Relaxed structures: PdNi2P

The outermost plane of Pd on both faces of a (010) film of PdNi2P was replaced by Li, Rh or Pt. The film has 16 atoms in its cell. They relaxed, at the in-plane lattice that an earlier step gave it.

A (010) film of PdNi2P, about 8 Å thick (on the ordered crystal's own axes), relaxed in PBEsol (our DFT code):
16
Lattice="6.4889 0 0 0 3.4465 0 0 0 20.4163" pbc="T T F"
Pd 4.867 1.723 6.66
Ni 0.372 0 7.322
Ni 2.872 0 7.322
P 1.622 1.723 7.765
P 4.867 0 8.28
Ni 3.562 1.723 9.009
Ni 6.172 1.723 9.009
Pd 1.622 0 9.785
Pd 4.867 0 10.632
Ni 0.317 1.723 11.408
Ni 2.927 1.723 11.408
P 1.622 0 12.136
P 4.867 1.723 12.651
Ni 3.616 0 13.094
Ni 6.117 0 13.094
Pd 1.622 1.723 13.757

A (010) film of PdNi2P, about 8 Å thick (on the ordered crystal's own axes), relaxed in r2SCAN (our DFT code):
16
Lattice="6.4889 0 0 0 3.4465 0 0 0 20.4163" pbc="T T F"
Pd 4.867 1.723 6.599
Ni 0.372 0 7.298
Ni 2.872 0 7.298
P 1.622 1.723 7.72
P 4.867 0 8.255
Ni 3.56 1.723 8.984
Ni 6.174 1.723 8.984
Pd 1.622 0 9.8
Pd 4.867 0 10.617
Ni 0.315 1.723 11.432
Ni 2.929 1.723 11.432
P 1.622 0 12.161
P 4.867 1.723 12.697
Ni 3.617 0 13.118
Ni 6.117 0 13.118
Pd 1.622 1.723 13.817

A (010) film of PdNi2P, about 8 Å thick (on the ordered crystal's own axes), relaxed in rev-vdW-DF2 (CP2K):
16
Lattice="6.4889 0 0 0 3.4465 0 0 0 20.4163" pbc="T T F"
Pd 4.867 1.723 6.528
Ni 0.357 0 7.228
Ni 2.888 0 7.228
P 1.622 1.723 7.68
P 4.867 0 8.245
Ni 3.55 1.723 8.986
Ni 6.184 1.723 8.986
Pd 1.622 0 9.777
Pd 4.867 0 10.639
Ni 0.305 1.723 11.431
Ni 2.939 1.723 11.431
P 1.622 0 12.171
P 4.867 1.723 12.737
Ni 3.601 0 13.189
Ni 6.132 0 13.189
Pd 1.622 1.723 13.888

A (010) film of PdNi2P, about 8 Å thick (on the ordered crystal's own axes), with Li for the outermost Pd, relaxed in PBEsol (our DFT code):
16
Lattice="6.4889 0 0 0 3.4465 0 0 0 20.0969" pbc="T T F"
Li 4.867 1.723 6.316
Ni 0.377 0 7.223
Ni 2.868 0 7.223
P 1.622 1.723 7.577
P 4.867 0 8.121
Ni 3.585 1.723 8.813
Ni 6.149 1.723 8.813
Pd 1.622 0 9.632
Pd 4.867 0 10.465
Ni 0.34 1.723 11.284
Ni 2.904 1.723 11.284
P 1.622 0 11.976
P 4.867 1.723 12.52
Ni 3.621 0 12.874
Ni 6.112 0 12.874
Li 1.622 1.723 13.781

A (010) film of PdNi2P, about 8 Å thick (on the ordered crystal's own axes), with Li for the outermost Pd, relaxed in r2SCAN (our DFT code):
16
Lattice="6.4889 0 0 0 3.4465 0 0 0 20.0969" pbc="T T F"
Li 4.867 1.723 6.273
Ni 0.378 0 7.201
Ni 2.866 0 7.201
P 1.622 1.723 7.493
P 4.867 0 8.1
Ni 3.575 1.723 8.786
Ni 6.158 1.723 8.786
Pd 1.622 0 9.647
Pd 4.867 0 10.45
Ni 0.331 1.723 11.311
Ni 2.914 1.723 11.311
P 1.622 0 11.996
P 4.867 1.723 12.604
Ni 3.622 0 12.896
Ni 6.111 0 12.896
Li 1.622 1.723 13.823

A (010) film of PdNi2P, about 8 Å thick (on the ordered crystal's own axes), with Rh for the outermost Pd, relaxed in PBEsol (our DFT code):
16
Lattice="6.4889 0 0 0 3.4465 0 0 0 20.0969" pbc="T T F"
Rh 4.867 1.723 6.642
Ni 0.386 0 7.151
Ni 2.859 0 7.151
P 1.622 1.723 7.593
P 4.867 0 8.103
Ni 3.536 1.723 8.867
Ni 6.198 1.723 8.867
Pd 1.622 0 9.649
Pd 4.867 0 10.448
Ni 0.291 1.723 11.23
Ni 2.953 1.723 11.23
P 1.622 0 11.994
P 4.867 1.723 12.503
Ni 3.63 0 12.946
Ni 6.103 0 12.946
Rh 1.622 1.723 13.455

A (010) film of PdNi2P, about 8 Å thick (on the ordered crystal's own axes), with Rh for the outermost Pd, relaxed in r2SCAN (our DFT code):
16
Lattice="6.4889 0 0 0 3.4465 0 0 0 20.0969" pbc="T T F"
Rh 4.867 1.723 6.614
Ni 0.387 0 7.121
Ni 2.858 0 7.121
P 1.622 1.723 7.543
P 4.867 0 8.078
Ni 3.526 1.723 8.847
Ni 6.208 1.723 8.847
Pd 1.622 0 9.673
Pd 4.867 0 10.424
Ni 0.281 1.723 11.25
Ni 2.963 1.723 11.25
P 1.622 0 12.019
P 4.867 1.723 12.554
Ni 3.631 0 12.975
Ni 6.102 0 12.975
Rh 1.622 1.723 13.483

A (010) film of PdNi2P, about 8 Å thick (on the ordered crystal's own axes), with Pt for the outermost Pd, relaxed in PBEsol (our DFT code):
16
Lattice="6.4889 0 0 0 3.4465 0 0 0 20.0969" pbc="T T F"
Pt 4.867 1.723 6.559
Ni 0.364 0 7.112
Ni 2.88 0 7.112
P 1.622 1.723 7.597
P 4.867 0 8.138
Ni 3.542 1.723 8.864
Ni 6.191 1.723 8.864
Pd 1.622 0 9.609
Pd 4.867 0 10.488
Ni 0.298 1.723 11.233
Ni 2.947 1.723 11.233
P 1.622 0 11.959
P 4.867 1.723 12.5
Ni 3.609 0 12.985
Ni 6.125 0 12.985
Pt 1.622 1.723 13.538

A (010) film of PdNi2P, about 8 Å thick (on the ordered crystal's own axes), with Pt for the outermost Pd, relaxed in r2SCAN (our DFT code):
16
Lattice="6.4889 0 0 0 3.4465 0 0 0 20.0969" pbc="T T F"
Pt 4.867 1.723 6.518
Ni 0.365 0 7.08
Ni 2.88 0 7.08
P 1.622 1.723 7.555
P 4.867 0 8.107
Ni 3.535 1.723 8.842
Ni 6.199 1.723 8.842
Pd 1.622 0 9.631
Pd 4.867 0 10.466
Ni 0.29 1.723 11.255
Ni 2.954 1.723 11.255
P 1.622 0 11.99
P 4.867 1.723 12.541
Ni 3.609 0 13.017
Ni 6.124 0 13.017
Pt 1.622 1.723 13.579

A (010) film of PdNi2P, about 8 Å thick (on the ordered crystal's own axes), with Pt for the outermost Pd, relaxed in rev-vdW-DF2 (CP2K):
16
Lattice="6.4889 0 0 0 3.4465 0 0 0 20.0969" pbc="T T F"
Pt 4.867 1.723 6.447
Ni 0.354 0 7.019
Ni 2.891 0 7.019
P 1.622 1.723 7.526
P 4.867 0 8.095
Ni 3.537 1.723 8.842
Ni 6.196 1.723 8.842
Pd 1.622 0 9.605
Pd 4.867 0 10.492
Ni 0.293 1.723 11.255
Ni 2.952 1.723 11.255
P 1.622 0 12.002
P 4.867 1.723 12.571
Ni 3.598 0 13.078
Ni 6.135 0 13.078
Pt 1.622 1.723 13.65
